Relaxed structures: Sc2AlInN4

Films of Sc2AlInN4 with (010) faces were cut to different thicknesses. Each has the bulk's composition, and bare surfaces. Indices refer to the conventional cell of the ordered crystal (Cm). The in-plane lattice was held at the bulk's, and all atoms relaxed.

The (010) surface of Sc2AlInN4 (Cm), 4.7 Å film, relaxed in PBEsol:
24
Lattice="5.396 -0.0001 0 -1.7095 10.2494 0 0 0 16.1312" pbc="T T F"
N 1.592 7.595 6.274
In 2.718 3.838 6.401
Sc 0.133 8.966 6.395
N 3.08 0.219 6.623
Sc 4.848 1.28 6.591
N 1.145 2.518 6.569
N 4.313 5.157 6.578
Al 0.406 6.287 6.783
N 0.435 0.15 8.066
Al 2.156 1.304 8.066
N 3.827 2.446 8.066
Sc 0.036 3.781 8.066
N 1.444 5.285 8.066
Sc 3.257 6.304 8.066
N -0.541 7.626 8.066
In 2.421 9.002 8.066
Al 0.406 6.287 9.348
N 3.08 0.219 9.508
Sc 4.848 1.28 9.54
N 1.145 2.518 9.563
N 4.313 5.157 9.553
In 2.718 3.838 9.731
Sc 0.133 8.966 9.736
N 1.592 7.595 9.857

The (010) surface of Sc2AlInN4 (Cm), 6.3 Å film, relaxed in PBEsol:
32
Lattice="5.396 -0.0001 0 -1.7095 10.2494 0 0 0 17.6968" pbc="T T F"
N 2.247 7.28 6.34
Sc -0.466 9.082 6.307
N 2.812 0.166 6.386
Sc 4.623 1.407 6.621
In 2.721 3.927 6.667
N 1.032 2.562 6.768
N -0.789 5.098 6.755
Al 0.746 6.308 6.943
In 1.987 8.948 7.72
N -1.496 10.233 7.669
Al 1.982 1.212 7.758
Sc 3.452 6.493 7.784
N -0.168 7.735 7.764
N 3.642 2.477 8.085
Sc 0.072 3.823 8.242
N 1.699 5.244 8.288
N 2.554 0.12 9.409
Sc -0.783 8.948 9.455
N 2.787 7.601 9.611
Sc 4.306 1.368 9.913
N 0.687 2.61 9.933
Al 1.127 6.337 9.939
In 2.842 3.823 9.977
N -0.642 5.109 10.028
Al 1.601 1.183 10.754
N 0.178 7.687 10.929
N -1.643 10.222 10.942
In 1.866 9.051 11.03
Sc 3.769 6.531 11.076
N 1.957 5.291 11.311
N 3.102 2.155 11.357
Sc 0.389 3.957 11.39

The (010) surface of Sc2AlInN4 (Cm), 7.8 Å film, relaxed in PBEsol:
40
Lattice="5.396 -0.0001 0 -1.7095 10.2494 0 0 0 19.2625" pbc="T T F"
N 2.23 7.395 6.423
In 2.716 3.913 6.459
Sc -0.38 9.066 6.55
N 2.772 0.151 6.619
Sc 4.602 1.317 6.598
N 1.039 2.494 6.633
N -0.807 5.181 6.605
Al 0.762 6.34 6.86
N 0.195 0.028 7.934
Sc 3.458 6.442 7.919
Al 1.911 1.315 8.036
N 3.7 2.467 8.02
Sc 0.038 3.849 8.039
In 2.014 8.954 7.962
N 1.675 5.214 8.137
N -0.09 7.633 8.085
N 2.668 0.149 9.631
Sc 4.568 1.27 9.631
N 1.017 2.421 9.631
In 2.73 3.858 9.631
N -0.844 5.16 9.631
Al 0.808 6.389 9.631
N 2.613 7.631 9.631
Sc -0.71 8.962 9.631
N 1.675 5.214 11.125
Al 1.911 1.315 11.227
N 3.7 2.467 11.243
Sc 0.038 3.849 11.224
N -0.09 7.633 11.178
N 0.195 0.028 11.329
Sc 3.458 6.442 11.344
In 2.014 8.954 11.3
Al 0.762 6.34 12.403
N 2.772 0.151 12.644
N 1.039 2.494 12.629
Sc 4.602 1.317 12.665
N -0.807 5.181 12.658
Sc -0.38 9.066 12.713
In 2.716 3.913 12.803
N 2.23 7.395 12.839
